Relaxed structures: ScAlO3

A uniaxial stress strained ScAlO3 along [0001]. Positive strain is tensile. The atoms and the rest of the lattice relaxed, so that the only stress is the imposed one.

ScAlO3 (R32), -2.4% uniaxial strain along [0001], relaxed in PBE (GPAW):
{"group": "R32", "cell": {"a": 5.138, "c": 13.392}, "sites": [["Al", "6c", 0, 0, 0.1034], ["O", "9d", 0, 0.2808, 0], ["O", "9e", 0, 0.6735, 0.5], ["Sc", "6c", 0, 0, 0.3923]]}

ScAlO3 (R32), -1.2% uniaxial strain along [0001], relaxed in PBE (GPAW):
{"group": "R32", "cell": {"a": 5.123, "c": 13.557}, "sites": [["Al", "6c", 0, 0, 0.1031], ["O", "9d", 0, 0.2814, 0], ["O", "9e", 0, 0.6732, 0.5], ["Sc", "6c", 0, 0, 0.3932]]}

ScAlO3 (R32), +1.2% uniaxial strain along [0001], relaxed in PBE (GPAW):
{"group": "R32", "cell": {"a": 5.094, "c": 13.886}, "sites": [["Al", "6c", 0, 0, 0.1025], ["O", "9d", 0, 0.2827, 0], ["O", "9e", 0, 0.6726, 0.5], ["Sc", "6c", 0, 0, 0.3948]]}

ScAlO3 (R32), +2.4% uniaxial strain along [0001], relaxed in PBE (GPAW):
{"group": "R32", "cell": {"a": 5.081, "c": 14.05}, "sites": [["Al", "6c", 0, 0, 0.1023], ["O", "9d", 0, 0.2834, 0], ["O", "9e", 0, 0.6723, 0.5], ["Sc", "6c", 0, 0, 0.3955]]}

ScAlO3 (R32), +2.4% uniaxial strain along [0001], other dimensions held, relaxed in PBE (GPAW):
{"group": "R32", "cell": {"a": 5.108, "c": 14.05}, "sites": [["Al", "6c", 0, 0, 0.1024], ["O", "9d", 0, 0.2832, 0], ["O", "9e", 0, 0.6727, 0.5], ["Sc", "6c", 0, 0, 0.3952]]}
